Y6AgIn5 (Cmmm)

The starting structure is a calculated one from the Alexandria database (agm006077958).

Method
Structure relaxed by r2SCAN in the program VASP. Also run on that structure: MVS (VASP). Relaxed separately: PBEsol (VASP) and the machine-learned potential PET-MAD-S 1.6.

Computing times, on virtual CPUs of a shared Intel Xeon server
Method | k-points | One run
r2SCAN (VASP) | 6×6×4 | not given
r2SCAN (GPAW) | 6×6×4 | 11 min on 8 CPUs
PBEsol (VASP) | 6×6×4 | not given
MVS (VASP) | 6×6×4 | not given
PET-MAD-S 1.6 | n/a | under 1 s on 1 CPU
One run is the wall time to compute the 12-atom cell from scratch, at fixed geometry with those k-points, plus any analysis of its bands, orbitals and charges, which differs between methods.

MVS is the meta-GGA “made very simple”, a forerunner of SCAN. The density of states is a broadened average over interpolated bands, and can be 20% or more from the value at the Fermi level itself. The k-mesh alone can make changes of about 3% in the density of states, so its trend here is hardly resolved.

Properties
Property | Method and value
Formation energy (eV/atom) | r2SCAN gives −0.589, PBEsol gives −0.522, PET-MAD-S 1.6 gives −0.580
Volume per atom (Å³) | r2SCAN gives 26.15, PBEsol gives 25.16, PET-MAD-S 1.6 gives 26.15
Density of states within 0.4 eV of E_F (states/eV per atom) | r2SCAN gives 0.57, PBEsol gives 0.66, MVS gives 0.49

It has no band gap in r2SCAN, and the states at the Fermi level are mainly Y d.

Stability
At 0 K, PET-MAD-S 1.6 finds a vibration that is very soft or unstable.

Structure
data_Y6AgIn5
_symmetry_space_group_name_H-M 'Cmmm'
_symmetry_Int_Tables_number 65
_cell_length_a 5.303
_cell_length_b 15.924
_cell_length_c 7.431
_cell_angle_alpha 90
_cell_angle_beta 90
_cell_angle_gamma 90
loop_
_atom_site_label
_atom_site_fract_x
_atom_site_fract_y
_atom_site_fract_z
Y1 0 0 0.2465
Y2 0 0.3353 0.2467
Ag1 0 0.5 0
In1 0 0.5 0.5
In2 0 0.1631 0
In3 0 0.1674 0.5